Relaxed structures: Ba2Cu3O5

Films of Ba2Cu3O5 with (100) faces were cut to different thicknesses. Each has the bulk's composition, and bare surfaces. Indices refer to the conventional cell of the ordered crystal (Cmmm). The in-plane lattice was held at the bulk's, and all atoms relaxed.

The (100) surface of Ba2Cu3O5 (Cmmm), 4.0 Å film, relaxed in r2SCAN:
20
Lattice="19.4564 0 0 0 3.8581 0 0 0 14.9804" pbc="T T F"
O 9.728 1.929 5.889
Ba 7.569 0 6.114
Ba 11.887 0 6.114
O 5.519 1.929 6.27
O 13.938 1.929 6.27
Cu 3.776 1.929 6.819
Cu 15.68 1.929 6.819
O 1.894 1.929 7.114
O 17.563 1.929 7.114
Cu 0 1.929 7.228
Cu 9.728 1.929 7.752
O 7.835 1.929 7.866
O 11.622 1.929 7.866
Cu 5.952 1.929 8.162
Cu 13.505 1.929 8.162
O 4.21 1.929 8.71
O 15.247 1.929 8.71
Ba 2.159 0 8.866
Ba 17.298 0 8.866
O 0 1.929 9.091

The (100) surface of Ba2Cu3O5 (Cmmm), 4.0 Å film, relaxed in PBEsol:
20
Lattice="19.3394 0 0 0 3.8164 0 0 0 14.9804" pbc="T T F"
O 9.67 1.908 5.924
Ba 7.537 0 6.166
Ba 11.802 0 6.166
O 5.503 1.908 6.271
O 13.836 1.908 6.271
Cu 3.763 1.908 6.815
Cu 15.576 1.908 6.815
O 1.882 1.908 7.062
O 17.457 1.908 7.062
Cu 0 1.908 7.198
Cu 9.67 1.908 7.782
O 7.787 1.908 7.919
O 11.552 1.908 7.919
Cu 5.906 1.908 8.165
Cu 13.433 1.908 8.165
O 4.166 1.908 8.709
O 15.173 1.908 8.709
Ba 2.133 0 8.814
Ba 17.207 0 8.814
O 0 1.908 9.056

The (100) surface of Ba2Cu3O5 (Cmmm), 5.9 Å film, relaxed in r2SCAN:
30
Lattice="19.4564 0 0 0 3.8581 0 0 0 16.9607" pbc="T T F"
O 1.837 1.929 6.371
O 17.619 1.929 6.371
Ba 7.604 0 6.548
Ba 11.852 0 6.548
Cu 3.664 1.929 6.505
Cu 15.793 1.929 6.505
Cu 0 1.929 6.551
O 5.552 1.929 6.609
O 9.728 1.929 6.613
O 13.905 1.929 6.609
Ba 1.927 0 8.48
Ba 17.529 0 8.48
O 0 1.929 8.48
O 3.782 1.929 8.48
Cu 5.617 1.929 8.48
O 7.463 1.929 8.48
Cu 9.728 1.929 8.48
O 11.993 1.929 8.48
Cu 13.839 1.929 8.48
O 15.675 1.929 8.48
O 9.728 1.929 10.348
Ba 7.604 0 10.413
Ba 11.852 0 10.413
Cu 0 1.929 10.41
O 5.552 1.929 10.352
O 13.905 1.929 10.352
Cu 3.664 1.929 10.456
Cu 15.793 1.929 10.456
O 1.837 1.929 10.59
O 17.619 1.929 10.59

The (100) surface of Ba2Cu3O5 (Cmmm), 5.9 Å film, relaxed in PBEsol:
30
Lattice="19.3394 0 0 0 3.8164 0 0 0 16.9607" pbc="T T F"
O 1.823 1.908 6.36
O 17.517 1.908 6.36
Cu 3.641 1.908 6.504
Cu 15.699 1.908 6.504
Ba 7.56 0 6.57
Ba 11.78 0 6.57
Cu 0 1.908 6.557
O 5.522 1.908 6.609
O 9.67 1.908 6.621
O 13.818 1.908 6.609
Ba 1.919 0 8.48
Ba 17.421 0 8.48
O 0 1.908 8.48
O 3.751 1.908 8.48
Cu 5.586 1.908 8.48
O 7.438 1.908 8.48
Cu 9.67 1.908 8.48
O 11.901 1.908 8.48
Cu 13.753 1.908 8.48
O 15.589 1.908 8.48
O 9.67 1.908 10.34
Ba 7.56 0 10.391
Ba 11.78 0 10.391
Cu 0 1.908 10.404
O 5.522 1.908 10.352
O 13.818 1.908 10.352
Cu 3.641 1.908 10.457
Cu 15.699 1.908 10.457
O 1.823 1.908 10.601
O 17.517 1.908 10.601

The (100) surface of Ba2Cu3O5 (Cmmm), 7.9 Å film, relaxed in r2SCAN:
40
Lattice="19.4564 0 0 0 3.8581 0 0 0 18.9411" pbc="T T F"
Ba 7.563 0 6.306
Ba 11.893 0 6.306
O 9.728 1.929 6.259
Cu 0 1.929 6.373
Cu 3.6 1.929 6.368
Cu 15.856 1.929 6.368
O 1.793 1.929 6.474
O 5.416 1.929 6.499
O 14.04 1.929 6.499
O 17.664 1.929 6.474
O 7.582 1.929 8.092
Cu 9.728 1.929 8.114
O 11.875 1.929 8.092
Cu 5.694 1.929 8.342
Cu 13.762 1.929 8.342
Ba 1.934 0 8.53
Ba 17.522 0 8.53
O 3.873 1.929 8.753
O 15.583 1.929 8.753
O 0 1.929 9.009
O 9.728 1.929 9.932
O 5.855 1.929 10.188
O 13.601 1.929 10.188
Ba 7.794 0 10.411
Ba 11.662 0 10.411
Cu 4.034 1.929 10.599
Cu 15.422 1.929 10.599
Cu 0 1.929 10.828
O 2.146 1.929 10.849
O 17.31 1.929 10.849
O 4.312 1.929 12.442
O 15.144 1.929 12.442
O 7.935 1.929 12.468
O 11.521 1.929 12.468
Ba 2.165 0 12.635
Ba 17.292 0 12.635
Cu 6.128 1.929 12.573
Cu 9.728 1.929 12.568
Cu 13.328 1.929 12.573
O 0 1.929 12.682

The (100) surface of Ba2Cu3O5 (Cmmm), 7.9 Å film, relaxed in PBEsol:
40
Lattice="19.3394 0 0 0 3.8164 0 0 0 18.9411" pbc="T T F"
Ba 7.536 0 6.33
Ba 11.803 0 6.33
O 9.67 1.908 6.267
Cu 0 1.908 6.418
Cu 3.576 1.908 6.39
Cu 15.763 1.908 6.39
O 1.782 1.908 6.494
O 5.382 1.908 6.496
O 13.958 1.908 6.496
O 17.557 1.908 6.494
O 7.54 1.908 8.088
Cu 9.67 1.908 8.12
O 11.799 1.908 8.088
Cu 5.66 1.908 8.338
Cu 13.68 1.908 8.338
Ba 1.922 0 8.557
Ba 17.417 0 8.557
O 3.837 1.908 8.758
O 15.503 1.908 8.758
O 0 1.908 9
O 9.67 1.908 9.941
O 5.833 1.908 10.183
O 13.506 1.908 10.183
Ba 7.747 0 10.384
Ba 11.592 0 10.384
Cu 4.01 1.908 10.603
Cu 15.329 1.908 10.603
Cu 0 1.908 10.822
O 2.129 1.908 10.853
O 17.21 1.908 10.853
O 4.288 1.908 12.445
O 7.888 1.908 12.447
O 11.452 1.908 12.447
O 15.051 1.908 12.445
Cu 9.67 1.908 12.523
Ba 2.133 0 12.611
Ba 17.206 0 12.611
Cu 6.093 1.908 12.551
Cu 13.246 1.908 12.551
O 0 1.908 12.674
